Relaxed structures: RbBi2

Biaxial strain was applied to RbBi2 in the (001) plane. Positive strain is tensile. The atoms and the rest of the lattice relaxed, so that the only stress is the imposed one.

RbBi2 (Fd-3m), relaxed in PBE (GPAW):
{"group": "Fd-3m", "origin": 2, "cell": {"a": 9.714}, "sites": [["Bi", "16c", 0, 0, 0], ["Rb", "8b", 0.125, 0.125, 0.625]]}

RbBi2 (Fd-3m), relaxed in revPBE (SIESTA):
{"group": "Fd-3m", "origin": 2, "cell": {"a": 9.889}, "sites": [["Bi", "16d", 0, 0, 0.5], ["Rb", "8a", 0.125, 0.125, 0.125]]}

RbBi2 (Fd-3m), -1% biaxial strain in the (001) plane, relaxed in PBE (GPAW):
{"group": "I4_1/amd", "origin": 2, "cell": {"a": 6.8, "c": 9.894}, "sites": [["Bi", "8c", 0, 0, 0], ["Rb", "4b", 0, 0.25, 0.375]]}

RbBi2 (Fd-3m), -1% biaxial strain in the (001) plane, relaxed in revPBE (SIESTA):
{"group": "I4_1/amd", "origin": 2, "cell": {"a": 6.922, "c": 10.048}, "sites": [["Bi", "8c", 0, 0, 0], ["Rb", "4b", 0, 0.25, 0.375]]}

RbBi2 (Fd-3m), +2% biaxial strain in the (001) plane, relaxed in PBE (GPAW):
{"group": "I4_1/amd", "origin": 2, "cell": {"a": 7.006, "c": 9.456}, "sites": [["Bi", "8c", 0, 0, 0], ["Rb", "4b", 0, 0.25, 0.375]]}

RbBi2 (Fd-3m), +2% biaxial strain in the (001) plane, relaxed in revPBE (SIESTA):
{"group": "I4_1/amd", "origin": 2, "cell": {"a": 7.132, "c": 9.637}, "sites": [["Bi", "8c", 0, 0, 0], ["Rb", "4b", 0, 0.25, 0.375]]}

RbBi2 (Fd-3m), +2% biaxial strain in the (001) plane, other dimensions held, relaxed in PBE (GPAW):
{"group": "I4_1/amd", "origin": 2, "cell": {"a": 7.006, "c": 9.714}, "sites": [["Bi", "8c", 0, 0, 0], ["Rb", "4b", 0, 0.25, 0.375]]}

RbBi2 (Fd-3m), +2% biaxial strain in the (001) plane, other dimensions held, relaxed in revPBE (SIESTA):
{"group": "I4_1/amd", "origin": 2, "cell": {"a": 7.132, "c": 9.889}, "sites": [["Bi", "8c", 0, 0, 0], ["Rb", "4b", 0, 0.25, 0.375]]}
